Relaxed structures: Li2TiN2

A uniaxial stress strained Li2TiN2 along [1-100]. Positive strain is tensile. Indices refer to the conventional cell of the ordered crystal (P-3m1). The atoms and the rest of the lattice relaxed, so that the only stress is the imposed one.

Li2TiN2 (P-3m1), relaxed in LDA+U (our DFT code):
{"group": "P-3m1", "cell": {"a": 3.038, "c": 5.275}, "sites": [["Li", "2d", "1/3", "2/3", 0.374], ["N", "2d", "1/3", "2/3", 0.7859], ["Ti", "1a", 0, 0, 0]]}

Li2TiN2 (P-3m1), relaxed in r2SCAN+D3(BJ)-ATM (our DFT code):
{"group": "P-3m1", "cell": {"a": 3.056, "c": 5.329}, "sites": [["Li", "2d", "1/3", "2/3", 0.372], ["N", "2d", "1/3", "2/3", 0.7866], ["Ti", "1a", 0, 0, 0]]}

Li2TiN2 (P-3m1), relaxed in rev-vdW-DF2 (CP2K):
{"group": "P-3m1", "cell": {"a": 3.072, "c": 5.441}, "sites": [["Li", "2d", "1/3", "2/3", 0.3672], ["N", "2d", "1/3", "2/3", 0.7896], ["Ti", "1a", 0, 0, 0]]}

Li2TiN2 (P-3m1), -1.2% uniaxial strain along [1-100], relaxed in r2SCAN (our DFT code):
{"group": "C2/m", "cell": {"a": 5.244, "b": 3.072, "c": 5.389, "beta": 90.12}, "sites": [["Li", "4i", 0.1676, 0.5, 0.3699], ["N", "4i", 0.1668, 0.5, 0.788], ["Ti", "2a", 0, 0, 0]]}

Li2TiN2 (P-3m1), -1.2% uniaxial strain along [1-100], relaxed in PBEsol (VASP):
{"group": "C2/m", "cell": {"a": 5.219, "b": 3.057, "c": 5.404, "beta": 90.1}, "sites": [["Li", "4i", 0.1677, 0.5, 0.3685], ["N", "4i", 0.1667, 0.5, 0.7893], ["Ti", "2a", 0, 0, 0]]}

Li2TiN2 (P-3m1), -1.2% uniaxial strain along [1-100], relaxed in LDA+U (our DFT code):
{"group": "C2/m", "cell": {"a": 5.199, "b": 3.045, "c": 5.291, "beta": 90.11}, "sites": [["Li", "4i", 0.1676, 0.5, 0.3738], ["N", "4i", 0.1666, 0.5, 0.7858], ["Ti", "2a", 0, 0, 0]]}

Li2TiN2 (P-3m1), -1.2% uniaxial strain along [1-100], relaxed in rev-vdW-DF2 (CP2K):
{"group": "C2/m", "cell": {"a": 5.257, "b": 3.078, "c": 5.456, "beta": 90.12}, "sites": [["Li", "4i", 0.1677, 0.5, 0.367], ["N", "4i", 0.1667, 0.5, 0.7894], ["Ti", "2a", 0, 0, 0]]}

Li2TiN2 (P-3m1), +1.2% uniaxial strain along [1-100], relaxed in r2SCAN (our DFT code):
{"group": "C2/m", "cell": {"a": 5.372, "b": 3.058, "c": 5.356, "beta": 90.15}, "sites": [["Li", "4i", 0.166, 0.5, 0.6295], ["N", "4i", 0.1664, 0.5, 0.212], ["Ti", "2a", 0, 0, 0]]}

Li2TiN2 (P-3m1), +1.2% uniaxial strain along [1-100], relaxed in PBEsol (VASP):
{"group": "C2/m", "cell": {"a": 5.346, "b": 3.044, "c": 5.367, "beta": 90.13}, "sites": [["Li", "4i", 0.1658, 0.5, 0.6309], ["N", "4i", 0.1665, 0.5, 0.2108], ["Ti", "2a", 0, 0, 0]]}

Li2TiN2 (P-3m1), +1.2% uniaxial strain along [1-100], relaxed in LDA+U (our DFT code):
{"group": "C2/m", "cell": {"a": 5.326, "b": 3.032, "c": 5.259, "beta": 90.13}, "sites": [["Li", "4i", 0.1659, 0.5, 0.6258], ["N", "4i", 0.1666, 0.5, 0.2141], ["Ti", "2a", 0, 0, 0]]}

Li2TiN2 (P-3m1), +1.2% uniaxial strain along [1-100], relaxed in rev-vdW-DF2 (CP2K):
{"group": "C2/m", "cell": {"a": 5.385, "b": 3.066, "c": 5.422, "beta": 90.15}, "sites": [["Li", "4i", 0.1659, 0.5, 0.6325], ["N", "4i", 0.1665, 0.5, 0.2105], ["Ti", "2a", 0, 0, 0]]}

Li2TiN2 (P-3m1), +2.4% uniaxial strain along [1-100], relaxed in r2SCAN (our DFT code):
{"group": "C2/m", "cell": {"a": 5.435, "b": 3.052, "c": 5.341, "beta": 90.33}, "sites": [["Li", "4i", 0.1655, 0.5, 0.6293], ["N", "4i", 0.166, 0.5, 0.212], ["Ti", "2a", 0, 0, 0]]}

Li2TiN2 (P-3m1), +2.4% uniaxial strain along [1-100], relaxed in PBEsol (VASP):
{"group": "C2/m", "cell": {"a": 5.41, "b": 3.038, "c": 5.35, "beta": 90.29}, "sites": [["Li", "4i", 0.1652, 0.5, 0.6306], ["N", "4i", 0.1663, 0.5, 0.2109], ["Ti", "2a", 0, 0, 0]]}

Li2TiN2 (P-3m1), +2.4% uniaxial strain along [1-100], relaxed in LDA+U (our DFT code):
{"group": "C2/m", "cell": {"a": 5.389, "b": 3.027, "c": 5.245, "beta": 90.29}, "sites": [["Li", "4i", 0.1653, 0.5, 0.6255], ["N", "4i", 0.1665, 0.5, 0.214], ["Ti", "2a", 0, 0, 0]]}

Li2TiN2 (P-3m1), +2.4% uniaxial strain along [1-100], relaxed in r2SCAN+D3(BJ)-ATM (our DFT code):
{"group": "C2/m", "cell": {"a": 5.421, "b": 3.043, "c": 5.3, "beta": 90.32}, "sites": [["Li", "4i", 0.1654, 0.5, 0.6276], ["N", "4i", 0.1661, 0.5, 0.2134], ["Ti", "2a", 0, 0, 0]]}

Li2TiN2 (P-3m1), +2.4% uniaxial strain along [1-100], relaxed in rev-vdW-DF2 (CP2K):
{"group": "C2/m", "cell": {"a": 5.448, "b": 3.06, "c": 5.405, "beta": 90.33}, "sites": [["Li", "4i", 0.1652, 0.5, 0.6321], ["N", "4i", 0.1663, 0.5, 0.2106], ["Ti", "2a", 0, 0, 0]]}

Li2TiN2 (P-3m1), +2.4% uniaxial strain along [1-100], other dimensions held, relaxed in r2SCAN (our DFT code):
{"group": "C2/m", "cell": {"a": 5.435, "b": 3.065, "c": 5.372, "beta": 90.0}, "sites": [["Li", "4i", 0.1662, 0.5, 0.6307], ["N", "4i", 0.1656, 0.5, 0.2109], ["Ti", "2a", 0, 0, 0]]}

Li2TiN2 (P-3m1), +2.4% uniaxial strain along [1-100], other dimensions held, relaxed in PBEsol (VASP):
{"group": "C2/m", "cell": {"a": 5.41, "b": 3.05, "c": 5.385, "beta": 90.0}, "sites": [["Li", "4i", 0.1659, 0.5, 0.6322], ["N", "4i", 0.1658, 0.5, 0.2096], ["Ti", "2a", 0, 0, 0]]}

Li2TiN2 (P-3m1), +2.4% uniaxial strain along [1-100], other dimensions held, relaxed in LDA+U (our DFT code):
{"group": "C2/m", "cell": {"a": 5.389, "b": 3.038, "c": 5.275, "beta": 90.0}, "sites": [["Li", "4i", 0.1659, 0.5, 0.6267], ["N", "4i", 0.1661, 0.5, 0.213], ["Ti", "2a", 0, 0, 0]]}

Li2TiN2 (P-3m1), +2.4% uniaxial strain along [1-100], other dimensions held, relaxed in rev-vdW-DF2 (CP2K):
{"group": "C2/m", "cell": {"a": 5.448, "b": 3.072, "c": 5.44, "beta": 90.0}, "sites": [["Li", "4i", 0.166, 0.5, 0.6336], ["N", "4i", 0.1658, 0.5, 0.2094], ["Ti", "2a", 0, 0, 0]]}
